Relaxed structures: ZrSiC2

Films of ZrSiC2 with (11-20) faces were cut to different thicknesses. Each has the bulk's composition, and bare surfaces. Indices refer to the conventional cell of the ordered crystal (P63mc). The in-plane lattice was held at the bulk's, and all atoms relaxed.

The (11-20) surface of ZrSiC2 (P63mc), 5.0 Å film, relaxed in PBEsol (VASP):
24
Lattice="10.8253 0 0 0 5.8138 0 0 0 16.3565" pbc="T T F"
Zr 3.267 2.872 6.344
Zr 8.679 2.942 6.344
C 8.01 0.94 6.398
C 2.598 4.874 6.398
C 5.405 2.754 6.684
C 10.817 3.06 6.684
Si 6.279 1.149 6.874
Si 0.866 4.664 6.874
Zr 3.361 0.032 8.178
C 0.238 0.118 8.178
C 2.56 2.043 8.178
Si 0.66 2.052 8.178
Si 6.072 3.762 8.178
C 7.973 3.77 8.178
C 5.65 5.696 8.178
Zr 8.774 5.781 8.178
Si 6.279 1.149 9.482
Si 0.866 4.664 9.482
C 5.405 2.754 9.673
C 10.817 3.06 9.673
C 8.01 0.94 9.958
Zr 3.267 2.872 10.012
Zr 8.679 2.942 10.012
C 2.598 4.874 9.958

The (11-20) surface of ZrSiC2 (P63mc), 6.7 Å film, relaxed in PBEsol (VASP):
32
Lattice="10.8253 0 0 0 5.8138 0 0 0 18.0347" pbc="T T F"
Zr 3.306 2.765 6.306
Zr 8.719 3.049 6.306
C 7.948 1.124 6.414
C 2.535 4.69 6.414
C 5.352 2.919 6.833
C 10.765 2.894 6.833
Si 6.256 1.328 7.006
Si 0.844 4.486 7.006
C 2.585 1.839 8.067
C 7.998 3.975 8.067
C 5.636 0.075 8.224
Zr 8.772 0.135 8.152
Si 0.718 1.829 8.155
Si 6.13 3.985 8.155
C 0.223 5.739 8.224
Zr 3.36 5.678 8.152
C 0.223 2.832 9.81
C 5.636 2.982 9.81
Si 6.13 1.078 9.879
Zr 3.36 2.771 9.883
Zr 8.772 3.042 9.883
Si 0.718 4.735 9.879
C 7.998 1.068 9.968
C 2.585 4.746 9.968
Si 0.844 1.579 11.029
Si 6.256 4.234 11.029
C 5.352 0.013 11.201
C 10.765 5.801 11.201
C 2.535 1.783 11.621
C 7.948 4.031 11.621
Zr 8.719 0.142 11.729
Zr 3.306 5.672 11.729

The (11-20) surface of ZrSiC2 (P63mc), 8.4 Å film, relaxed in PBEsol (VASP):
40
Lattice="10.8253 0 0 0 5.8138 0 0 0 19.713" pbc="T T F"
Zr 3.314 2.552 6.338
Zr 8.727 3.261 6.338
C 7.677 1.509 6.385
C 2.265 4.304 6.385
Si 6.067 1.686 7.13
Si 0.655 4.128 7.13
C 10.506 2.516 7.151
C 5.094 3.298 7.151
Zr 8.875 0.508 8.002
C 2.631 1.488 8.036
C 8.043 4.326 8.036
Zr 3.463 5.306 8.002
Si 0.815 1.522 8.313
Si 6.228 4.292 8.313
C 5.584 0.381 8.373
C 0.171 5.433 8.373
Si 6.349 1.366 9.856
C 8.204 1.367 9.856
Zr 3.617 2.41 9.856
C 0.441 2.544 9.856
C 5.854 3.27 9.856
Zr 9.03 3.403 9.856
Si 0.936 4.448 9.856
C 2.791 4.447 9.856
C 5.584 0.381 11.34
C 0.171 5.433 11.34
Si 0.815 1.522 11.4
Si 6.228 4.292 11.4
Zr 8.875 0.508 11.711
C 2.631 1.488 11.677
C 8.043 4.326 11.677
Zr 3.463 5.306 11.711
Si 6.067 1.686 12.583
C 10.506 2.516 12.562
C 5.094 3.298 12.562
Si 0.655 4.128 12.583
C 7.677 1.509 13.328
C 2.265 4.304 13.328
Zr 3.314 2.552 13.375
Zr 8.727 3.261 13.375
